Orthorhombic SnCd2SeTe2 from first principles

This crystal was modelled from SnGe2SeTe2 (Cm; itself made from GeTe by substitution) by replacing Ge by Cd.

Method
We optimised the atoms and lattice with plane-wave PBE in VASP, keeping the symmetry. For comparison we relaxed it with the machine-learned potential SevenNet-0.

Computing times, on virtual CPUs of a shared server
Method | k-points | One run
PBE (VASP) | 9×9×6 | 3.9 min on 4 CPUs
SevenNet-0 | n/a | under 1 s on 1 CPU
One run is the wall time to compute the 6-atom cell from scratch, at fixed geometry with those k-points, plus any analysis of its bands, orbitals and charges, which differs between methods.

The density of states is a broadened average over interpolated bands, and can be 20% or more from the value at the Fermi level itself.

Structure
{"space_group": "Imm2 (No. 44)", "abc_angstrom": [4.325, 12.942, 6.063], "angles": [90, 90, 90], "sites": [["Cd", "4d", 0, 0.3472, 0.9912], ["Se", "2a", 0, 0, 0.4793], ["Sn", "2a", 0, 0, 0.0005], ["Te", "4d", 0, 0.3256, 0.4874]]}

Properties
Property | PBE | SevenNet-0
Formation energy (eV/atom) | −0.337 | −0.373
Volume per atom (Å³) | 28.28 | 28.33
Bulk modulus (GPa) | n/a | 44
Density of states at E_F (states/eV per atom) | 0.26 | n/a

It has no band gap in PBE.

Stability
At 0 K, SevenNet-0 finds it unstable, with imaginary vibration in a supercell of 48 atoms (down to 39i cm⁻¹).